CaCH2S3Cl (C2/m)

CaCH2S3Cl was derived from CaCH2O3Cl (C2/m) by replacing O by S.

How was it computed?
Structure relaxed by PBEsol in the program VASP. Also run on that structure: the hybrid HSE06@PBE (GPAW). Relaxed separately: the machine-learned potential SevenNet-0.

Computing times, on virtual CPUs of a shared server
Method | k-points | One run
PBEsol (VASP) | 5×5×5 | not given
r2SCAN (VASP) | 5×5×5 | not given
HSE06@PBE (GPAW) | 3×3×3 | 8.6 min on 6 CPUs
SevenNet-0 | n/a | under 1 s on 1 CPU
One run is the wall time to compute the 16-atom cell from scratch, at fixed geometry with those k-points, plus any analysis of its bands, orbitals and charges, which differs between methods.

A machine-learned potential finds that this structure, once disturbed, distorts and gains at least 11 meV per atom. The HSE06@PBE k-mesh misses a band edge, which was reached by a step of 0.28 eV along the PBEsol bands. The formation energy's elemental references include diamond-cubic C and the S8 molecule.

Where are the atoms?
The crystal is monoclinic (C2/m). Its primitive cell in POSCAR format:
CaCH2S3Cl
1.0
1.7995 -6.8722 -0.2546
7.099 0.2646 -0.2546
-4.3757 3.2492 6.3727
H C S Cl Ca
4 2 6 2 2
Direct
0.5894 0.176 0.9303
0.824 0.4106 0.0697
0.4106 0.824 0.0697
0.176 0.5894 0.9303
0.415 0.585 0.5
0.585 0.415 0.5
0.2133 0.5647 0.5389
0.4353 0.7867 0.4611
0.7867 0.4353 0.4611
0.5647 0.2133 0.5389
0.813 0.187 0
0.187 0.813 0
0.7928 0.7928 0.1972
0.2072 0.2072 0.8028
0.117 0.117 0.4076
0.883 0.883 0.5924

What is known of its stability?
At 0 K, SevenNet-0 finds almost no stiffness against one strain.

What does the calculation predict?
Property | PBEsol | HSE06@PBE | SevenNet-0
Band gap (eV) | 0.39 | 1.26 | n/a
Formation energy (eV/atom) | −0.665 | n/a | −0.681
Volume per atom (Å³) | 18.85 | n/a | 19.72
Harmonic-mean electron mass (m_e) | 0.643 | n/a | n/a

In PBEsol the gap is nearly direct; the valence edge is mainly S p; the conduction edge is mainly S p and C p.